Relaxed structures: As2S3

The amount of Br in As2S3 was varied, by putting it in place of one S atom (site 1 of 3) in cells of 60, 40 and 20 atoms. In each cell the atoms and the lattice relaxed.

As2S3 (P21/c), relaxed in LDA (VASP) (doubtful: it relaxed to a cell whose proportions differ from the given one's by over 8%):
{"group": "P2_1/c", "cell": {"a": 3.926, "b": 9.189, "c": 12.11, "beta": 108.44}, "sites": [["As", "4e", 0.1198, 0.6885, 0.2396], ["As", "4e", 0.3917, 0.6745, 0.5128], ["S", "4e", 0.0806, 0.2023, 0.6192], ["S", "4e", 0.1572, 0.5916, 0.6553], ["S", "4e", 0.3982, 0.1133, 0.3982]]}

As2S3 (P21/c), relaxed in r2SCAN+D3(BJ)-ATM (our DFT code):
{"group": "P2_1/c", "cell": {"a": 4.32, "b": 9.687, "c": 12.189, "beta": 110.27}, "sites": [["As", "4e", 0.0956, 0.6923, 0.2339], ["As", "4e", 0.3741, 0.6793, 0.5136], ["S", "4e", 0.0553, 0.2071, 0.6223], ["S", "4e", 0.1657, 0.6045, 0.6518], ["S", "4e", 0.388, 0.1232, 0.4006]]}

Br substituting for S (site 1 of 3) in As2S3 (P21/c), 2.78% Br, relaxed in r2SCAN+D3(BJ) (our DFT code):
60
Lattice="0.0499 -9.6727 -0.0425 -0.1272 -0.0529 -11.5269 12.6647 -0.063 -0.009" pbc="T T T"
As 5.643 -1.854 -11.403
As 9.861 -1.892 -11.442
As 1.407 -1.79 -11.399
S 6.261 -3.758 -10.373
S 10.501 -3.781 -10.401
S 2.035 -3.693 -10.37
S 8.128 -7.101 -10.185
S 12.256 -6.906 -10.112
S 3.962 -6.847 -10.131
S 8.397 -1.087 -9.851
S 4.191 -1.059 -9.814
S -0.063 -1.032 -9.814
As 11.985 -3.057 -8.848
As 3.543 -2.999 -8.825
As 7.777 -3.031 -8.846
As 6.882 -8.252 -8.649
As 2.715 -7.803 -8.464
As 10.942 -7.841 -8.472
S 10.217 -5.838 -7.623
S 2.054 -5.833 -7.519
S 6.59 -5.782 -7.343
S 10.727 -2.057 -7.207
S 2.312 -1.977 -7.182
S 6.531 -2.032 -7.198
S 8.302 -8.646 -6.997
S 12.509 -8.485 -6.955
S 4.276 -8.428 -6.951
As 8.526 -6.5 -6.216
As 0.555 -6.533 -5.944
As 4.914 -6.52 -5.915
As 12.009 -3.176 -5.658
As 7.787 -3.173 -5.647
As 3.597 -3.091 -5.634
S 8.431 -1.258 -4.612
S -0.013 -1.2 -4.638
S 4.253 -1.19 -4.617
S 6.077 -7.712 -4.362
S 1.833 -7.642 -4.383
Br 10.462 -7.991 -4.305
S 10.548 -3.946 -4.082
S 6.315 -3.896 -4.049
S 2.128 -3.835 -4.041
As 9.941 -1.979 -3.091
As 1.496 -1.871 -3.085
As 5.743 -1.916 -3.067
As 8.99 -6.869 -2.693
As 0.609 -6.694 -2.681
As 4.846 -6.697 -2.709
S 8.389 -8.859 -1.793
S 4.184 -8.661 -1.766
S 0.064 -8.657 -1.662
S 8.692 -2.961 -1.438
S 0.259 -2.857 -1.426
S 4.468 -2.89 -1.423
S 6.439 -6.087 -1.207
S 10.466 -6.13 -1.171
S 2.139 -5.979 -1.165
As 6.939 -8.057 -0.202
As 11.171 -8.018 -0.142
As 2.762 -7.887 -0.142

Br substituting for S (site 1 of 3) in As2S3 (P21/c), 2.78% Br, relaxed in rVV10 (our DFT code):
60
Lattice="0.0559 -9.6671 -0.0439 -0.1193 -0.0532 -11.8123 12.59 -0.0711 -0.017" pbc="T T T"
As 9.793 -1.887 -11.728
As 1.393 -1.793 -11.677
As 5.594 -1.847 -11.682
S 6.167 -3.8 -10.619
S 10.375 -3.823 -10.644
S 1.97 -3.744 -10.61
S 8.152 -7.059 -10.442
S 12.294 -6.917 -10.399
S 4.021 -6.849 -10.399
S 12.486 -1.064 -10.061
S 8.294 -1.04 -10.081
S 4.112 -1.019 -10.044
As 11.899 -3.078 -9.057
As 3.506 -3.017 -9.024
As 7.706 -3.038 -9.044
As 6.868 -8.216 -8.851
As 10.952 -7.893 -8.721
As 2.717 -7.833 -8.709
S 10.277 -5.825 -7.837
S 2.109 -5.801 -7.733
S 6.575 -5.779 -7.554
S 10.602 -2.056 -7.376
S 6.414 -2.013 -7.365
S 2.225 -1.977 -7.347
S 8.341 -8.681 -7.191
S 12.539 -8.558 -7.154
S 4.283 -8.502 -7.137
As 8.574 -6.492 -6.371
As 0.587 -6.535 -6.107
As 4.87 -6.542 -6.069
As 7.727 -3.165 -5.782
As 11.921 -3.206 -5.798
As 3.566 -3.1 -5.768
S 12.527 -1.243 -4.757
S 8.321 -1.194 -4.701
S 4.167 -1.146 -4.716
Br 10.471 -7.964 -4.456
S 6.11 -7.732 -4.492
S 1.914 -7.646 -4.506
S 10.414 -3.991 -4.187
S 2.069 -3.883 -4.127
S 6.229 -3.93 -4.139
As 9.862 -1.956 -3.156
As 1.47 -1.864 -3.14
As 5.689 -1.894 -3.125
As 8.937 -6.813 -2.754
As 0.64 -6.669 -2.776
As 4.839 -6.691 -2.803
S 8.4 -8.876 -1.851
S 4.22 -8.71 -1.826
S 0.117 -8.689 -1.74
S 8.569 -2.963 -1.467
S 0.185 -2.874 -1.449
S 4.367 -2.897 -1.449
S 6.473 -6.044 -1.263
S 10.469 -6.07 -1.214
S 2.196 -5.939 -1.211
As 6.925 -8.056 -0.195
As 11.132 -8.025 -0.17
As 2.765 -7.904 -0.16

Br substituting for S (site 1 of 3) in As2S3 (P21/c), 2.78% Br, relaxed in r2SCAN+D3(BJ)-ATM (our DFT code):
60
Lattice="0.0556 -9.7404 -0.0477 -0.1309 -0.0594 -11.5231 12.7556 -0.0704 -0.0059" pbc="T T T"
As 5.688 -1.878 -11.397
As 9.935 -1.922 -11.435
As 1.418 -1.806 -11.394
S 6.31 -3.787 -10.375
S 10.587 -3.812 -10.402
S 2.056 -3.712 -10.373
S 8.174 -7.186 -10.183
S 12.325 -6.976 -10.104
S 3.977 -6.906 -10.129
S -0.058 -1.058 -9.812
S 4.231 -1.087 -9.812
S 8.467 -1.128 -9.848
As 7.835 -3.072 -8.85
As 12.074 -3.091 -8.849
As 3.57 -3.026 -8.83
As 6.931 -8.345 -8.652
As 2.737 -7.858 -8.455
As 11.012 -7.903 -8.461
S 10.269 -5.903 -7.625
S 2.063 -5.888 -7.518
S 6.644 -5.834 -7.341
S 6.593 -2.074 -7.2
S 10.817 -2.093 -7.206
S 2.344 -2.003 -7.184
S 8.346 -8.716 -6.992
S 4.306 -8.472 -6.946
S 12.587 -8.538 -6.946
As 8.573 -6.567 -6.221
As 0.556 -6.578 -5.948
As 4.959 -6.562 -5.92
As 12.1 -3.202 -5.652
As 7.847 -3.205 -5.642
As 3.625 -3.113 -5.631
S 8.507 -1.289 -4.619
S -0.006 -1.215 -4.643
S 4.296 -1.211 -4.623
S 6.112 -7.754 -4.36
S 1.831 -7.683 -4.382
Br 10.529 -8.058 -4.297
S 10.638 -3.967 -4.075
S 6.367 -3.914 -4.045
S 2.149 -3.846 -4.04
As 10.018 -2.001 -3.095
As 1.51 -1.879 -3.093
As 5.788 -1.933 -3.073
As 9.062 -6.933 -2.691
As 0.611 -6.74 -2.675
As 4.884 -6.74 -2.703
S 8.443 -8.919 -1.794
S 4.208 -8.704 -1.771
S 0.063 -8.703 -1.66
S 8.772 -2.981 -1.439
S 0.277 -2.863 -1.429
S 4.515 -2.902 -1.425
S 10.535 -6.194 -1.166
S 6.482 -6.144 -1.202
S 2.148 -6.027 -1.163
As 6.986 -8.12 -0.212
As 11.252 -8.081 -0.141
As 2.782 -7.936 -0.147

Br substituting for S (site 1 of 3) in As2S3 (P21/c), 4.17% Br, relaxed in r2SCAN+D3(BJ) (our DFT code):
40
Lattice="8.3697 -0.0725 0.0056 0.0857 -9.6924 -0.0728 -0.1434 -0.091 -11.5774" pbc="T T T"
As 1.396 -1.886 -11.465
As 5.593 -1.926 -11.493
S 2.017 -3.781 -10.416
S 6.189 -3.818 -10.433
S 3.921 -7.114 -10.214
S 8.024 -6.943 -10.175
S -0.056 -1.091 -9.874
S 4.14 -1.1 -9.9
As 7.678 -3.104 -8.874
As 3.52 -3.038 -8.88
As 2.659 -8.265 -8.689
As 6.74 -7.854 -8.497
S 5.996 -5.847 -7.649
S 2.36 -5.79 -7.388
S 6.453 -2.062 -7.23
S 2.274 -2.03 -7.235
S 4.067 -8.652 -7.028
S 8.349 -8.434 -7.009
As 4.3 -6.503 -6.25
As 0.679 -6.482 -5.953
As 3.544 -3.156 -5.68
As 7.731 -3.185 -5.677
S 0.015 -1.206 -4.664
S 4.182 -1.244 -4.631
S 1.835 -7.693 -4.4
Br 6.235 -7.975 -4.339
S 2.079 -3.889 -4.075
S 6.269 -3.943 -4.091
As 5.681 -1.971 -3.101
As 1.499 -1.913 -3.096
As 4.758 -6.86 -2.707
As 0.653 -6.702 -2.69
S 4.183 -8.853 -1.794
S 0.063 -8.662 -1.695
S 0.25 -2.904 -1.438
S 4.43 -2.946 -1.442
S 2.272 -6.073 -1.218
S 6.231 -6.112 -1.182
As 2.75 -8.038 -0.188
As 6.912 -8.002 -0.135

Br substituting for S (site 1 of 3) in As2S3 (P21/c), 4.17% Br, relaxed in rVV10 (our DFT code):
40
Lattice="8.3421 -0.0798 -0.0038 0.0941 -9.683 -0.0727 -0.1296 -0.0885 -11.8613" pbc="T T T"
As 5.561 -1.918 -11.775
As 1.375 -1.882 -11.744
S 6.106 -3.853 -10.669
S 1.95 -3.822 -10.655
S 3.988 -7.069 -10.475
S 8.121 -6.956 -10.457
S 8.238 -1.117 -10.111
S 4.066 -1.046 -10.134
As 7.636 -3.11 -9.082
As 3.481 -3.036 -9.078
As 2.693 -8.228 -8.89
As 6.792 -7.905 -8.75
S 6.114 -5.833 -7.862
S 2.4 -5.778 -7.592
S 6.366 -2.055 -7.397
S 2.187 -2.006 -7.399
S 4.158 -8.686 -7.224
S 0.066 -8.451 -7.201
As 4.402 -6.496 -6.405
As 0.69 -6.507 -6.114
As 7.683 -3.208 -5.815
As 3.514 -3.146 -5.814
S 8.299 -1.252 -4.762
S 4.096 -1.179 -4.712
Br 6.294 -7.949 -4.488
S 1.92 -7.705 -4.525
S 6.169 -3.984 -4.201
S 2.022 -3.93 -4.167
As 1.47 -1.902 -3.151
As 5.633 -1.949 -3.165
As 4.756 -6.801 -2.762
As 0.684 -6.692 -2.789
S 4.238 -8.867 -1.853
S 0.123 -8.704 -1.765
S 4.342 -2.951 -1.47
S 0.168 -2.916 -1.462
S 2.338 -6.032 -1.272
S 6.291 -6.055 -1.222
As 2.774 -8.04 -0.184
As 6.927 -8.012 -0.162

Br substituting for S (site 1 of 3) in As2S3 (P21/c), 4.17% Br, relaxed in r2SCAN+D3(BJ)-ATM (our DFT code):
40
Lattice="8.4283 -0.0768 0.008 0.0907 -9.7592 -0.075 -0.1477 -0.0942 -11.5756" pbc="T T T"
As 1.405 -1.904 -11.463
As 5.631 -1.947 -11.489
S 2.034 -3.8 -10.418
S 6.238 -3.84 -10.434
S 3.939 -7.189 -10.213
S 8.061 -6.999 -10.168
S -0.053 -1.113 -9.877
S 4.173 -1.127 -9.902
As 3.544 -3.063 -8.885
As 7.731 -3.129 -8.878
As 2.68 -8.342 -8.691
As 6.782 -7.901 -8.484
S 6.017 -5.899 -7.648
S 2.382 -5.829 -7.375
S 2.306 -2.053 -7.236
S 6.51 -2.087 -7.232
S 4.084 -8.712 -7.024
S 8.403 -8.47 -7.001
As 4.317 -6.562 -6.251
As 0.69 -6.517 -5.952
As 3.57 -3.179 -5.678
As 7.786 -3.206 -5.675
S 0.02 -1.222 -4.668
S 4.221 -1.268 -4.636
S 1.834 -7.733 -4.396
Br 6.279 -8.035 -4.332
S 6.321 -3.961 -4.09
S 2.097 -3.904 -4.076
As 5.723 -1.991 -3.106
As 1.51 -1.928 -3.104
As 4.803 -6.922 -2.709
As 0.659 -6.746 -2.679
S 4.212 -8.91 -1.796
S 0.06 -8.707 -1.69
S 4.476 -2.963 -1.443
S 0.265 -2.915 -1.441
S 6.269 -6.17 -1.179
S 2.287 -6.129 -1.212
As 2.773 -8.098 -0.196
As 6.96 -8.057 -0.133

Br substituting for S (site 1 of 3) in As2S3 (P21/c), 8.33% Br, relaxed in r2SCAN+D3(BJ) (our DFT code):
20
Lattice="4.3332 -0.011 0.0405 -0.0314 9.6422 0.0061 0.2691 0.0088 11.5638" pbc="T T T"
As 1.557 7.893 0.126
S 2.211 6.009 1.178
S 4.041 2.807 1.513
S 0.073 8.65 1.701
As 3.756 6.685 2.7
As 2.687 1.863 3.102
S 2.116 3.915 3.993
S 2.569 7.692 4.389
S 4.238 1.339 4.68
As 0.337 3.446 5.284
As 3.868 6.588 5.933
S 0.222 8.477 6.939
Br 2.319 1.679 7.422
S 2.379 5.806 7.483
As 1.751 7.757 8.465
As 0.908 2.835 8.986
S 0.296 0.915 10.025
S 0.541 6.772 10.149
S 2.446 3.589 10.462
As 3.062 1.693 11.531

Br substituting for S (site 1 of 3) in As2S3 (P21/c), 8.33% Br, relaxed in rVV10 (our DFT code):
20
Lattice="4.3059 -0.0477 0.0556 -0.113 9.5926 0.0238 0.3049 0.0277 11.8682" pbc="T T T"
As 1.47 7.845 0.145
S 2.059 5.912 1.248
S 4.067 2.776 1.563
S -0.036 8.657 1.763
As 3.641 6.605 2.808
As 2.657 1.792 3.162
S 2.118 3.894 4.08
S 2.428 7.644 4.54
S 4.23 1.23 4.801
As 0.387 3.374 5.487
As 3.784 6.523 6.11
S 0.141 8.493 7.146
Br 2.419 1.724 7.604
S 2.257 5.72 7.708
As 1.686 7.732 8.719
As 0.95 2.893 9.232
S 0.371 0.906 10.271
S 0.431 6.736 10.443
S 2.531 3.639 10.745
As 3.081 1.679 11.844

Br substituting for S (site 1 of 3) in As2S3 (P21/c), 8.33% Br, relaxed in LDA (VASP) (doubtful: it relaxed to a cell whose proportions differ from the given one's by over 8%):
20
Lattice="3.9514 -0.0132 0.0497 -0.0346 9.1613 0.0053 0.2693 0.0073 11.6434" pbc="T T T"
As 1.492 7.545 0.128
S 1.977 5.616 1.218
S 3.803 2.683 1.494
S 0.017 8.338 1.749
As 3.495 6.312 2.786
As 2.365 1.686 3.035
S 1.97 3.777 3.945
S 2.236 7.328 4.466
S 3.935 1.149 4.681
As 0.324 3.226 5.401
As 3.611 6.208 5.977
S 0.193 8.139 7.015
Br 2.229 1.719 7.403
S 2.135 5.392 7.584
As 1.694 7.399 8.592
As 0.685 2.817 9.031
S 0.325 0.783 10.015
S 0.406 6.404 10.259
S 2.291 3.503 10.533
As 2.728 1.544 11.621

Br substituting for S (site 1 of 3) in As2S3 (P21/c), 8.33% Br, relaxed in r2SCAN+D3(BJ)-ATM (our DFT code):
20
Lattice="4.3586 -0.0081 0.04 -0.025 9.7021 0.0036 0.2693 0.006 11.5671" pbc="T T T"
As 1.57 7.941 0.125
S 2.233 6.057 1.173
S 4.057 2.818 1.514
S 0.08 8.693 1.697
As 3.782 6.731 2.693
As 2.707 1.881 3.108
S 2.128 3.934 3.994
S 2.598 7.736 4.385
S 4.261 1.363 4.684
As 0.343 3.47 5.279
As 3.894 6.634 5.933
S 0.226 8.521 6.937
Br 2.324 1.687 7.428
S 2.399 5.856 7.481
As 1.762 7.806 8.46
As 0.917 2.841 8.994
S 0.296 0.923 10.032
S 0.557 6.82 10.147
S 2.456 3.596 10.469
As 3.082 1.7 11.534
